Trigonal Zr10CuAuSn6 from first principles

This crystal was built from Zr5CuSn3 (P63/mcm) by replacing 50% of the Cu by Au in an ordered pattern.

Method
Structure relaxed by PBE in a DFT program. Relaxed separately: r2SCAN+rVV10+SOC and the machine-learned potential PET-OMat-S.

Computing times, on virtual CPUs of a shared Intel Xeon (Granite Rapids) server
Method | k-points | One run
PBE | 4×4×5 | 3 min on 1 CPU
r2SCAN+rVV10+SOC | 4×4×5 | 2.8 min on 16 CPUs
PET-OMat-S | n/a | under 1 s on 1 CPU
One run is the wall time to compute the 18-atom cell from scratch, at fixed geometry with those k-points, plus any analysis of its bands, orbitals and charges, which differs between methods.

The density of states is a broadened average over interpolated bands, and can be 20% or more from the value at the Fermi level itself. The k-mesh alone can make changes of about 3% in the density of states, so its trend here is hardly resolved.

Structure
data_Zr10CuAuSn6
_symmetry_space_group_name_H-M 'P-31m'
_symmetry_Int_Tables_number 162
_cell_length_a 8.724
_cell_length_b 8.724
_cell_length_c 5.915
_cell_angle_alpha 90
_cell_angle_beta 90
_cell_angle_gamma 120
loop_
_atom_site_label
_atom_site_fract_x
_atom_site_fract_y
_atom_site_fract_z
Au1 0 0 0
Cu1 0 0 0.5
Zr1 0.3333 0.6667 0
Zr2 0.3333 0.6667 0.5
Zr3 0 0.2714 0.2604
Sn1 0 0.6161 0.2458

Properties
Property | PBE | r2SCAN+rVV10+SOC | PET-OMat-S
Formation energy (eV/atom) | −0.574 | −0.672 | −0.585
Volume per atom (Å³) | 21.66 | 21.24 | 21.65
Bulk modulus (GPa) | n/a | n/a | 107
Density of states within 0.4 eV of E_F (states/eV per atom) | 0.78 | 0.71 | n/a

It has no band gap in PBE, and the states at the Fermi level are mainly Zr d.

Stability
At 0 K, PBE finds no imaginary vibration at the zone centre.